Relaxed structures: Mn2STe

A uniaxial stress strained Mn2STe along [0001]. Positive strain is tensile. Indices refer to the conventional cell of the ordered crystal (R-3m). The atoms and the rest of the lattice relaxed, so that the only stress is the imposed one.

Mn2STe (R-3m), -2.4% uniaxial strain along [0001], spin-polarized, relaxed in PBEsol (VASP):
{"group": "R-3m", "cell": {"a": 3.735, "c": 17.609}, "sites": [["Mn", "6c", 0, 0, 0.2274], ["S", "3b", 0, 0, 0.5], ["Te", "3a", 0, 0, 0]]}

Mn2STe (R-3m), -1.2% uniaxial strain along [0001], spin-polarized, relaxed in PBEsol (VASP):
{"group": "R-3m", "cell": {"a": 3.726, "c": 17.826}, "sites": [["Mn", "6c", 0, 0, 0.2281], ["S", "3b", 0, 0, 0.5], ["Te", "3a", 0, 0, 0]]}

Mn2STe (R-3m), +1.2% uniaxial strain along [0001], spin-polarized, relaxed in PBEsol (VASP):
{"group": "R-3m", "cell": {"a": 3.707, "c": 18.259}, "sites": [["Mn", "6c", 0, 0, 0.2297], ["S", "3b", 0, 0, 0.5], ["Te", "3a", 0, 0, 0]]}

Mn2STe (R-3m), +2.4% uniaxial strain along [0001], spin-polarized, relaxed in PBEsol (VASP):
{"group": "R-3m", "cell": {"a": 3.699, "c": 18.475}, "sites": [["Mn", "6c", 0, 0, 0.2305], ["S", "3b", 0, 0, 0.5], ["Te", "3a", 0, 0, 0]]}

Mn2STe (R-3m), +2.4% uniaxial strain along [0001], other dimensions held, spin-polarized, relaxed in PBEsol (VASP):
{"group": "R-3m", "cell": {"a": 3.716, "c": 18.475}, "sites": [["Mn", "6c", 0, 0, 0.2308], ["S", "3b", 0, 0, 0.5], ["Te", "3a", 0, 0, 0]]}
